NaLiAl2O4 (R-3m)

This crystal was derived from LiAlO2 (R-3m) by making a 1 + 1 superlattice of Li and Na (0001) planes.

We optimised the atoms and lattice with plane-wave r2SCAN in VASP, keeping the symmetry. We then ran G0W0@r2SCAN (VASP) on the result.

Computing times, on virtual CPUs of a shared Intel Xeon server
Method | k-points | One run
r2SCAN (VASP) | 10×10×10 | 3 min on 1 CPU
TM (VASP) | 10×10×10 | 25 min on 1 CPU
r2SCAN+D4 (VASP) | 10×10×10 | 2.4 min on 2 CPUs
DD-RSH-CAM (VASP) | 5×5×5 | 2.8 min on 12 CPUs
HSE06 (VASP) | 5×5×5 | 1.9 min on 12 CPUs
G0W0@r2SCAN (VASP) | 5×5×5 | 2.8 min on 16 CPUs
evGW@r2SCAN (VASP) | 5×5×5 | 11 min on 16 CPUs
G0W0+BSE (VASP) | 6×6×6 | 6.1 min on 16 CPUs
One run is the wall time to compute the 8-atom cell from scratch, at fixed geometry with those k-points, plus any analysis of its bands, orbitals and charges, which differs between methods. One run of DD-RSH-CAM (VASP) leaves out the run for its permittivity. The time of a method with +BSE in its name includes its semilocal bands and screening, but not the run whose gap it borrows.

The G0W0@r2SCAN gap is rough, as its basis and k-mesh aren't fully converged. For the thermal conductivity, force constants were fitted to randomly displaced supercells, with k-meshes of their own, for the phonons' Boltzmann equation with three-phonon, four-phonon and isotope scattering. The crystal is perfect, ordered and at its 0 K volume, and conduction and scattering by electrons are left out. With r2SCAN or PBEsol, half of about 90 measured crystals came within a fifth and nine in ten within a factor of 2, not counting the softest and most anharmonic, for which no value is given. Where no program gave Born charges under r2SCAN, PBEsol's were used, which in eleven tests changed a value by up to 4%. Where vibrations are sensitive to thermal motion, as here, PBEsol has typically come out a sixth too low. A random alloy can conduct several times less than an ordered one, and tens of times less if its masses differ widely. A learned potential lacks long-range dipole forces, and is typically 10 to 25% from DFT.

data_NaLiAl2O4
_symmetry_space_group_name_H-M 'R-3m'
_symmetry_Int_Tables_number 166
_cell_length_a 2.829
_cell_length_b 2.829
_cell_length_c 29.963
_cell_angle_alpha 90
_cell_angle_beta 90
_cell_angle_gamma 120
loop_
_atom_site_label
_atom_site_fract_x
_atom_site_fract_y
_atom_site_fract_z
Na1 0 0 0
Li1 0 0 0.5
O1 0 0 0.1219
O2 0 0 0.388
Al1 0 0 0.2451

Band gap (eV): r2SCAN gives 6.50, G0W0@r2SCAN gives 8.54
Formation energy (eV/atom): r2SCAN gives −2.938
Volume per atom (Å³): r2SCAN gives 8.65
Mean lattice thermal conductivity at 300 K (W/(m K)): r2SCAN gives 18.9

In r2SCAN the gap is indirect; the valence edge is mainly O p; the conduction edge is mainly O s and Na s. evGW@r2SCAN tends to overestimate gaps. The self-consistent evGW@r2SCAN in the program VASP gives a band gap of 9.37 eV. Excitons were added by the Bethe-Salpeter equation (G0W0+BSE, in VASP), on PBEsol bands moved rigidly to the gap of G0W0@r2SCAN. A supercell's folded zone can make an indirect gap and its exciton count as direct. In tests, such excitons' binding energies lay up to 35% above those of published calculations. The ions are held still. In a polar crystal their screening weakens the real binding, at times severalfold if it is well under 1 eV. The equation's k-mesh and limited bands can put its refractive index 5% off, or 10% near the absorption edge. Too narrow a borrowed gap puts the excitons too low by as much, and an index too high. In G0W0+BSE, the lowest direct exciton's binding energy is 0.88 eV, the lowest bright exciton's energy is 7.75 eV and the mean refractive index at 589 nm is 1.75. The binding energy counts from the smallest direct gap, and that exciton is bright.

At 0 K, PBEsol in the program VASP finds no imaginary vibration at the zone centre.